Relaxed structures: Pb4S3Se

In Pb4S3Se, one Se atom in 4 was replaced by P, As or Te. All runs used one cell of 32 atoms, in which the atoms and the lattice relaxed.

P substituting for Se in Pb4S3Se (R-3m), 1 in 4, relaxed in PBEsol (GPAW):
{"group": "R-3m", "cell": {"a": 8.355, "c": 41.065}, "sites": [["P", "3a", 0, 0, 0], ["Pb", "6c", 0, 0, 0.1258], ["Pb", "6c", 0, 0, 0.3777], ["Pb", "18h", 0.0027, 0.5014, 0.8749], ["Pb", "18h", 0.0119, 0.506, 0.6247], ["S", "3b", 0, 0, 0.5], ["S", "6c", 0, 0, 0.2484], ["S", "9d", 0, 0.5, 0.5], ["S", "18h", 0.0004, 0.5002, 0.7514], ["Se", "9e", 0, 0.5, 0]]}

As substituting for Se in Pb4S3Se (R-3m), 1 in 4, relaxed in PBEsol (GPAW):
{"group": "R-3m", "cell": {"a": 8.368, "c": 41.141}, "sites": [["As", "3a", 0, 0, 0], ["Pb", "6c", 0, 0, 0.1258], ["Pb", "6c", 0, 0, 0.3777], ["Pb", "18h", 0.0018, 0.5009, 0.8747], ["Pb", "18h", 0.0072, 0.5036, 0.624], ["S", "3b", 0, 0, 0.5], ["S", "6c", 0, 0, 0.2478], ["S", "9d", 0, 0.5, 0.5], ["S", "18h", 0.0004, 0.5002, 0.2485], ["Se", "9e", 0, 0.5, 0]]}

Te substituting for Se in Pb4S3Se (R-3m), 1 in 4, relaxed in PBEsol (GPAW):
{"group": "R-3m", "cell": {"a": 8.434, "c": 41.33}, "sites": [["Pb", "6c", 0, 0, 0.1256], ["Pb", "6c", 0, 0, 0.3771], ["Pb", "18h", 0.0015, 0.5008, 0.1262], ["Pb", "18h", 0.0085, 0.5042, 0.3788], ["S", "3b", 0, 0, 0.5], ["S", "6c", 0, 0, 0.246], ["S", "9d", 0, 0.5, 0.5], ["S", "18h", 0.0001, 0.5, 0.7516], ["Se", "9e", 0, 0.5, 0], ["Te", "3a", 0, 0, 0]]}
